Relaxed structures: SnGe2SiO8

One point defect at a time was put into SnGe2SiO8: O vacancy (next to 2 Ge and 1 Sn); Si vacancy; Ge vacancy. The perfect cell has 48 atoms. Its lattice was held, and the atoms relaxed.

A neutral O vacancy (next to 2 Ge and 1 Sn) in SnGe2SiO8 (P2/m), 48-atom cell, relaxed in r2SCAN:
47
Lattice="-4.4139 5.818 0.0086 -4.4139 -5.818 0.0086 4.3968 0 8.9411" pbc="T T T"
Sn -8.239 0 0.552
O -5.425 -1.438 0.95
O -5.425 1.438 0.95
O -0.89 -1.384 1.016
O -0.89 1.384 1.016
O -3.026 -2.878 1.52
O -3.054 0 1.547
O -3.026 2.878 1.52
Ge -2.168 -4.293 2.433
Ge -2.202 -1.433 2.369
Ge -2.202 1.433 2.369
Ge -2.168 4.293 2.433
O -1.289 -2.893 3.237
O -5.751 0 3.189
O -1.309 0 3.248
O -1.289 2.893 3.237
O -3.614 -4.375 3.64
O -3.614 4.375 3.64
O -3.616 -1.447 3.664
O -3.616 1.447 3.664
Si -0.016 -2.919 4.485
Si -4.417 0 4.481
Si -0.037 0 4.483
Si -0.016 2.919 4.485
O -0.843 -4.374 5.23
O -0.843 4.374 5.23
O -0.838 -1.464 5.251
O -0.838 1.464 5.251
O -3.156 -2.912 5.706
O -3.141 0 5.696
O 1.227 0 5.674
O -3.156 2.912 5.706
Ge -2.225 -4.408 6.574
Ge -2.261 -1.453 6.564
Ge -2.261 1.453 6.564
Ge -2.225 4.408 6.574
O -1.426 -2.919 7.373
O -1.399 0 7.389
O 2.971 0 7.383
O -1.426 2.919 7.373
O 0.892 -1.497 7.968
O -3.486 -1.399 8.013
O -3.486 1.399 8.013
O 0.892 1.497 7.968
Sn -0.096 -2.965 8.907
Sn 0.02 0 8.922
Sn -0.096 2.965 8.907

A neutral O vacancy (next to 2 Ge and 1 Sn) in SnGe2SiO8 (P2/m), 48-atom cell, relaxed in PBEsol:
47
Lattice="-4.4231 5.8412 0.0083 -4.4231 -5.8412 0.0083 4.4065 0 8.9784" pbc="T T T"
Sn -8.238 0 0.562
O -5.446 -1.442 0.944
O -5.446 1.442 0.944
O -0.889 -1.382 1.018
O -0.889 1.382 1.018
O -3.033 -2.889 1.53
O -3.033 2.889 1.53
O -3.066 0 1.561
Ge -2.172 -4.307 2.448
Ge -2.206 -1.438 2.38
Ge -2.206 1.438 2.38
Ge -2.172 4.307 2.448
O -5.759 0 3.201
O -1.288 -2.903 3.25
O -1.311 0 3.261
O -1.288 2.903 3.25
O -3.625 -4.393 3.659
O -3.625 -1.454 3.683
O -3.625 1.454 3.683
O -3.625 4.393 3.659
Si -0.014 -2.931 4.504
Si -4.426 0 4.498
Si -0.039 0 4.501
Si -0.014 2.931 4.504
O -0.844 -4.391 5.246
O -0.844 4.391 5.246
O -0.839 -1.471 5.268
O -0.839 1.471 5.268
O -3.163 -2.926 5.731
O -3.147 0 5.719
O 1.226 0 5.698
O -3.163 2.926 5.731
Ge -2.229 -4.427 6.598
Ge -2.265 -1.459 6.59
Ge -2.265 1.459 6.59
Ge -2.229 4.427 6.598
O -1.426 -2.932 7.397
O -1.398 0 7.414
O 2.979 0 7.413
O -1.426 2.932 7.397
O 0.897 -1.506 8.009
O -3.495 -1.401 8.048
O -3.495 1.401 8.048
O 0.897 1.506 8.009
Sn -0.1 -2.98 8.945
Sn -0.1 2.98 8.945
Sn 0.022 0 8.959

A neutral Si vacancy in SnGe2SiO8 (P2/m), 48-atom cell, spin-polarized, relaxed in r2SCAN:
{"group": "C2/m", "cell": {"a": 8.828, "b": 11.636, "c": 9.964, "beta": 116.07}, "sites": [["Ge", "8j", 0.1271, 0.3746, 0.2656], ["Ge", "8j", 0.133, 0.1201, 0.2709], ["O", "4i", 0.079, 0.5, 0.3619], ["O", "4i", 0.0835, 0, 0.3602], ["O", "4i", 0.181, 0, 0.1661], ["O", "4i", 0.1852, 0.5, 0.179], ["O", "8j", 0.0711, 0.2503, 0.3595], ["O", "8j", 0.0862, 0.127, 0.8915], ["O", "8j", 0.0866, 0.3758, 0.896], ["O", "8j", 0.1349, 0.3791, 0.5884], ["O", "8j", 0.1441, 0.1493, 0.5983], ["O", "8j", 0.182, 0.2487, 0.1757], ["Si", "2d", 0, 0.5, 0.5], ["Si", "4h", 0, 0.2593, 0.5], ["Sn", "4e", 0.25, 0.25, 0], ["Sn", "4i", 0.2462, 0, 0.9943]]}

A neutral Si vacancy in SnGe2SiO8 (P2/m), 48-atom cell, spin-polarized, relaxed in PBEsol:
{"group": "C2/m", "cell": {"a": 8.846, "b": 11.682, "c": 10.001, "beta": 116.03}, "sites": [["Ge", "8j", 0.1331, 0.3748, 0.2684], ["Ge", "8j", 0.1334, 0.1212, 0.2706], ["O", "4i", 0.0791, 0.5, 0.3621], ["O", "4i", 0.08, 0, 0.3594], ["O", "4i", 0.181, 0, 0.1674], ["O", "4i", 0.1873, 0.5, 0.1799], ["O", "8j", 0.072, 0.2512, 0.3584], ["O", "8j", 0.0848, 0.3753, 0.8952], ["O", "8j", 0.0875, 0.1258, 0.8911], ["O", "8j", 0.1349, 0.3788, 0.588], ["O", "8j", 0.1434, 0.1495, 0.5947], ["O", "8j", 0.1788, 0.2474, 0.1726], ["Si", "2d", 0, 0.5, 0.5], ["Si", "4h", 0, 0.2559, 0.5], ["Sn", "4e", 0.25, 0.25, 0], ["Sn", "4i", 0.2498, 0, 0.997]]}

A neutral Ge vacancy in SnGe2SiO8 (P2/m), 48-atom cell, spin-polarized, relaxed in r2SCAN:
47
Lattice="-4.4139 5.818 0.0086 -4.4139 -5.818 0.0086 4.3968 0 8.9411" pbc="T T T"
Sn -4.417 0.027 0.048
Sn -4.417 2.882 0.048
O -5.474 1.455 0.901
O -0.939 1.455 0.947
O -5.362 -1.461 0.991
O -0.948 -1.448 0.983
O -3.102 -2.797 1.545
O -7.516 -0.112 1.553
O -3.005 -0.004 1.58
O -3.005 2.913 1.58
Ge -2.2 1.455 2.382
Ge -2.136 -1.484 2.456
Ge -2.136 4.393 2.456
O -1.249 0.04 3.248
O -1.249 2.869 3.248
O -1.21 -2.806 3.267
O -5.624 -0.103 3.276
O -3.634 -4.364 3.734
O -3.561 -1.494 3.706
O -3.592 1.455 3.694
O -3.561 4.403 3.706
Si -4.423 0.002 4.456
Si -0.028 -0.004 4.506
Si -4.423 2.907 4.456
Si -0.028 2.913 4.506
O -0.828 -4.364 5.257
O -0.816 -1.425 5.291
O -0.852 1.455 5.317
O -0.816 4.334 5.291
O -3.134 -2.933 5.689
O -3.155 -0.005 5.704
O 1.28 0.024 5.681
O -3.155 2.914 5.704
Ge -2.228 -4.364 6.544
Ge -2.242 -1.444 6.552
Ge -2.228 1.455 6.573
Ge -2.242 4.353 6.552
O -1.407 -2.901 7.373
O -1.428 -0.013 7.419
O 3.007 -0.008 7.365
O -1.428 2.922 7.419
O -3.512 -1.489 7.948
O 0.902 -1.42 7.94
O -3.499 1.455 7.954
O 0.959 1.455 7.958
Sn -0.039 -2.899 8.893
Sn -0.039 5.808 8.893

A neutral Ge vacancy in SnGe2SiO8 (P2/m), 48-atom cell, spin-polarized, relaxed in PBEsol:
47
Lattice="-4.4231 5.8412 0.0083 -4.4231 -5.8412 0.0083 4.4065 0 8.9784" pbc="T T T"
Sn -4.426 0.024 0.035
Sn -4.426 2.897 0.035
O -0.958 1.46 0.946
O -5.397 -1.461 0.971
O -0.973 -1.459 0.963
O -5.43 1.46 0.955
O -3.07 -2.822 1.531
O -7.493 -0.099 1.539
O -3.032 0.002 1.587
O -3.032 2.918 1.587
Ge -2.186 -1.507 2.426
Ge -2.201 1.46 2.396
Ge -2.186 4.428 2.426
O -1.223 -2.795 3.305
O -5.646 -0.125 3.313
O -1.281 0.02 3.259
O -1.281 2.9 3.259
O -3.58 -1.497 3.732
O -3.609 1.46 3.715
O -3.58 4.418 3.732
O -3.663 -4.381 3.756
Si -4.426 -0.003 4.489
Si -0.012 0.031 4.487
Si -4.426 2.923 4.489
Si -0.012 2.89 4.487
O -0.82 -4.381 5.282
O -0.815 -1.431 5.308
O -0.864 1.46 5.332
O -0.815 4.351 5.308
O -3.142 -2.938 5.722
O -3.159 -0.009 5.728
O 1.281 0.017 5.713
O -3.159 2.93 5.728
Ge -2.214 -4.381 6.581
Ge -2.24 -1.461 6.586
Ge -2.246 1.46 6.595
Ge -2.24 4.382 6.586
O -1.388 -2.913 7.415
O -1.428 -0.008 7.441
O 3.035 -0.008 7.407
O -1.428 2.929 7.441
O -3.519 -1.493 7.976
O 0.904 -1.427 7.968
O -3.512 1.46 7.978
O 0.962 1.46 7.982
Sn 0.006 -2.913 8.98
Sn -4.417 -0.008 8.989
